Relaxed structures: ZrTi3O8

In ZrTi3O8, one Ti atom in 6 (site 1 of 3) was replaced by V, Ga or Hf. All runs used one cell of 24 atoms, in which the atoms and the lattice relaxed.

V substituting for Ti (site 1 of 3) in ZrTi3O8 (Pm), 1 in 6, spin-polarized, relaxed in PBEsol (VASP):
24
Lattice="6.0268 -3.7845 -0.0647 -6.0268 -3.7845 0.0647 0.098 3.7845 -9.1349" pbc="T T T"
O 3.191 0 -8.386
O -2.844 0 -8.291
Ti -2.941 -1.885 -7.875
Ti 3.086 -1.9 -7.939
O 1.583 -1.879 -6.972
O 1.583 1.879 -6.972
O -1.397 -1.912 -6.863
O -1.397 1.912 -6.863
Ti 0.092 -1.902 -5.906
Ti 0.092 1.902 -5.906
O 0.32 -3.785 -5.412
O 0.274 0 -5.426
O -0.342 -5.676 -3.949
O -0.342 -1.893 -3.949
Zr 0.028 -3.785 -3.284
Zr -0.014 0 -3.331
O -4.343 -3.785 -2.376
O 1.675 -3.785 -2.3
O -1.436 -3.785 -1.952
O 4.57 -3.785 -1.961
V 3.073 -3.785 -1.15
Ti -3.005 -3.785 -1.133
O -3.179 -1.889 -0.678
O 2.848 -1.896 -0.743

Ga substituting for Ti (site 1 of 3) in ZrTi3O8 (Pm), 1 in 6, spin-polarized, relaxed in PBEsol (VASP):
24
Lattice="6.1374 -3.8239 -0.0396 -6.1374 -3.8239 0.0396 0.0608 3.8239 -9.033" pbc="T T T"
O 3.03 0 -8.211
O -3.069 0 -8.119
Ti -3.029 -1.903 -7.784
Ti 3.108 -1.921 -7.823
O 4.666 -1.874 -6.867
O -1.472 -1.95 -6.828
O 1.575 -1.886 -6.832
O 1.575 1.886 -6.832
Ti 0.028 -1.907 -5.856
Ti 0.028 1.907 -5.856
O 0.135 0 -5.461
O 0.233 -3.824 -5.449
O -0.227 -5.735 -3.925
O -0.227 -1.912 -3.925
Zr 0.042 -3.824 -3.251
Zr -0.02 0 -3.229
O -4.433 -3.824 -2.273
O 1.654 -3.824 -2.269
O -1.497 -3.824 -2.025
O 4.716 -3.824 -1.992
Ga 3.1 -3.824 -1.162
Ti -3.039 -3.824 -1.132
O 3.064 -1.877 -0.686
O -3.073 -1.947 -0.647

Hf substituting for Ti (site 1 of 3) in ZrTi3O8 (Pm), 1 in 6, relaxed in PBEsol (VASP):
24
Lattice="6.1021 -3.8239 -0.0197 -6.1021 -3.8239 0.0197 0.0295 3.8239 -9.2486" pbc="T T T"
O -2.936 0 -8.366
O 3.142 0 -8.366
Ti -3.037 -1.895 -7.928
Ti 3.065 -1.928 -7.948
O -4.543 -1.879 -6.965
O 1.559 -1.945 -6.985
O -1.484 -1.89 -6.948
O -1.484 1.89 -6.948
Ti 0.018 -1.91 -5.989
Ti 0.018 1.91 -5.989
O 0.104 -3.824 -5.538
O 0.21 0 -5.543
O -0.275 -5.747 -4.031
O -0.275 -1.9 -4.031
Zr -0.085 -3.824 -3.402
Zr 0.082 0 -3.4
O 1.604 -3.824 -2.496
O -4.353 -3.824 -2.374
O -1.358 0 -2.086
O -1.497 -3.824 -2.002
Hf 3.06 -3.824 -1.2
Ti -3.04 -3.824 -1.119
O 2.879 -1.871 -0.654
O -3.223 -1.953 -0.635
